Computed properties of CrCdO6I (P-31m)

This crystal was modelled from CrCdO6I (P312) by rearranging the Cr and I atoms into a pattern of space group P-31m.

Method
The geometry is from r2SCAN (VASP, 520 eV cutoff) under symmetry constraints. Values from the machine-learned potential PET-OMat-S follow a separate relaxation.

Computing times, on virtual CPUs of a shared AMD EPYC server
Method | k-points | One run
r2SCAN (VASP) | 8×8×4 | not given
r2SCAN (GPAW) | 8×8×4 | 2.3 h on 8 CPUs
MS-B86bl (VASP) | 8×8×4 | not given
HSE06 (VASP) | 4×4×2 | not given
PET-OMat-S | n/a | under 1 s on 1 CPU
PBEsol+DMFT (w2dynamics) | 8×8×4 | not given
One run is the wall time to compute the 18-atom cell from scratch, at fixed geometry with those k-points, plus any analysis of its bands, orbitals and charges, which differs between methods. DMFT's k-points and times are for primitive cells, which can have fewer atoms, and one run covers its bands and all the iterations of its loop.

A machine-learned potential finds that this structure, once disturbed, distorts and gains at least 114 meV per atom. r2SCAN tends to overstate a metal's moments. The formation energy's elemental references include the I2 molecule. The density of states is a broadened average over interpolated bands, and can be 20% or more from the value at the Fermi level itself. Bulk CrCdO6I (P-31m order) was computed with parallel spins. At its relaxed geometry under PBEsol, one antiparallel start ends about 110 meV per magnetic atom higher, and no other order was tried. That test may not hold for r2SCAN, which finds much larger moments.

Structure
data_CrCdO6I
_symmetry_space_group_name_H-M 'P-31m'
_symmetry_Int_Tables_number 162
_cell_length_a 5.225
_cell_length_b 5.225
_cell_length_c 9.573
_cell_angle_alpha 90
_cell_angle_beta 90
_cell_angle_gamma 120
loop_
_atom_site_label
_atom_site_fract_x
_atom_site_fract_y
_atom_site_fract_z
O1 0 0.3834 0.104
O2 0 0.3488 0.6203
Cr1 0.3333 0.6667 0
I1 0.3333 0.6667 0.5
Cd1 0 0 0.2118

Properties
Formation energy (eV/atom): r2SCAN gives −0.936
Spin moment per atom (μB): r2SCAN gives 0.11
Volume per atom (Å³): r2SCAN gives 12.58, PET-OMat-S gives 13.20
Density of states within 0.4 eV of E_F (states/eV per atom): r2SCAN gives 0.40

It has no band gap in r2SCAN, and the states at the Fermi level are mainly O p and Cr d. In GPAW, r2SCAN gives a formation energy of −0.844 eV/atom. With 10×10×5 k-points in place of 8×8×4, r2SCAN converged to another spin state. Dynamical mean-field theory (PBEsol+DMFT in w2dynamics; U = 5.7 eV and J = 0.7 eV on Cr d; a static U of 3 eV on I p and 8 eV on O p) describes the paramagnet at 600 K. Such results depend on U and J, and some true Mott insulators stay metals. The paramagnet is a metal whose quasiparticles are damped, so its mass enhancement is rough. It has a mass enhancement of 2.8 and unscreened d moments of up to 1.9 μB.

Stability
At 0 K, PET-OMat-S finds it unstable, with imaginary vibration at the zone centre (down to 355i cm⁻¹). In r2SCAN another ordering, of space group P-31c, lies 331 meV/atom lower.